Relaxed structures: SrPd2GaSn

Films of SrPd2GaSn with (100) faces were cut to different thicknesses. Each has the bulk's composition, and bare surfaces. Indices refer to the conventional cell of the ordered crystal (P4/nmm). The in-plane lattice was held at the bulk's, and all atoms relaxed.

The (100) surface of SrPd2GaSn (P4/nmm), 4.6 Å film, relaxed in r2SCAN (VASP):
10
Lattice="4.6603 0 0 0 10.0306 0 0 0 15.3117" pbc="T T F"
Ga 0 5.527 6.215
Sn 2.33 8.557 6.386
Sr 2.33 2.473 6.479
Pd 0 9.76 6.86
Pd 2.33 5.903 7.045
Pd 0 4.128 8.267
Pd 2.33 0.27 8.451
Sr 0 7.557 8.833
Sn 0 1.474 8.926
Ga 2.33 4.504 9.097

The (100) surface of SrPd2GaSn (P4/nmm), 4.6 Å film, relaxed in PBEsol (Quantum ESPRESSO):
10
Lattice="4.6212 0 0 0 9.9347 0 0 0 15.3117" pbc="T T F"
Ga 0 5.602 6.209
Sn 2.311 8.443 6.407
Sr 2.311 2.436 6.475
Pd 0 9.659 6.868
Pd 2.311 5.828 7.111
Pd 0 4.106 8.201
Pd 2.311 0.276 8.443
Sr 0 7.498 8.837
Sn 0 1.492 8.905
Ga 2.311 4.332 9.102

The (100) surface of SrPd2GaSn (P4/nmm), 6.9 Å film, relaxed in r2SCAN (VASP):
15
Lattice="4.6603 0 0 0 10.0306 0 0 0 17.6234" pbc="T T F"
Sn 2.33 8.764 6.288
Sr 2.33 2.443 6.529
Ga 0 5.123 6.578
Pd 2.33 6.101 6.624
Pd 0 9.903 6.695
Sn 0 1.33 8.812
Pd 0 3.92 8.812
Ga 2.33 4.99 8.812
Sr 0 7.587 8.812
Pd 2.33 9.993 8.812
Pd 0 9.903 10.928
Ga 0 5.123 11.045
Pd 2.33 6.101 10.999
Sr 2.33 2.443 11.094
Sn 2.33 8.764 11.335

The (100) surface of SrPd2GaSn (P4/nmm), 6.9 Å film, relaxed in PBEsol (Quantum ESPRESSO):
15
Lattice="4.6212 0 0 0 9.9347 0 0 0 17.6234" pbc="T T F"
Sn 2.311 8.661 6.317
Ga 0 5.089 6.549
Sr 2.311 2.422 6.571
Pd 2.311 6.026 6.617
Pd 0 9.801 6.721
Sn 0 1.34 8.812
Pd 0 3.914 8.812
Ga 2.311 4.941 8.812
Sr 0 7.508 8.812
Pd 2.311 9.901 8.812
Pd 0 9.801 10.902
Pd 2.311 6.026 11.007
Sr 2.311 2.422 11.052
Ga 0 5.089 11.074
Sn 2.311 8.661 11.307

The (100) surface of SrPd2GaSn (P4/nmm), 9.2 Å film, relaxed in r2SCAN (VASP):
20
Lattice="4.6603 0 0 0 10.0306 0 0 0 19.9351" pbc="T T F"
Ga 0 5.349 6.2
Sn 2.33 8.599 6.301
Sr 2.33 2.481 6.578
Pd 2.33 5.912 6.85
Pd 0 9.84 6.773
Pd 0 4.127 8.434
Pd 2.33 9.995 8.689
Sr 0 7.579 8.775
Sn 0 1.396 8.882
Ga 2.33 5.009 9.112
Ga 0 5.021 10.823
Sn 2.33 8.634 11.053
Pd 0 0.036 11.246
Sr 2.33 2.452 11.16
Pd 2.33 5.904 11.501
Pd 0 4.118 13.085
Pd 2.33 0.191 13.162
Sr 0 7.55 13.357
Sn 0 1.432 13.634
Ga 2.33 4.682 13.735

The (100) surface of SrPd2GaSn (P4/nmm), 9.2 Å film, relaxed in PBEsol (Quantum ESPRESSO):
20
Lattice="4.6212 0 0 0 9.9347 0 0 0 19.9351" pbc="T T F"
Ga 0 5.425 6.158
Sn 2.311 8.536 6.368
Sr 2.311 2.484 6.637
Pd 0 9.781 6.833
Pd 2.311 5.861 6.88
Pd 0 4.163 8.37
Pd 2.311 9.93 8.75
Sr 0 7.524 8.769
Sn 0 1.456 8.907
Ga 2.311 4.97 9.145
Ga 0 4.964 10.79
Sn 2.311 8.479 11.028
Pd 0 0.004 11.185
Sr 2.311 2.411 11.166
Pd 2.311 5.772 11.565
Pd 2.311 0.154 13.102
Pd 0 4.073 13.055
Sr 0 7.451 13.298
Sn 0 1.398 13.567
Ga 2.311 4.51 13.777
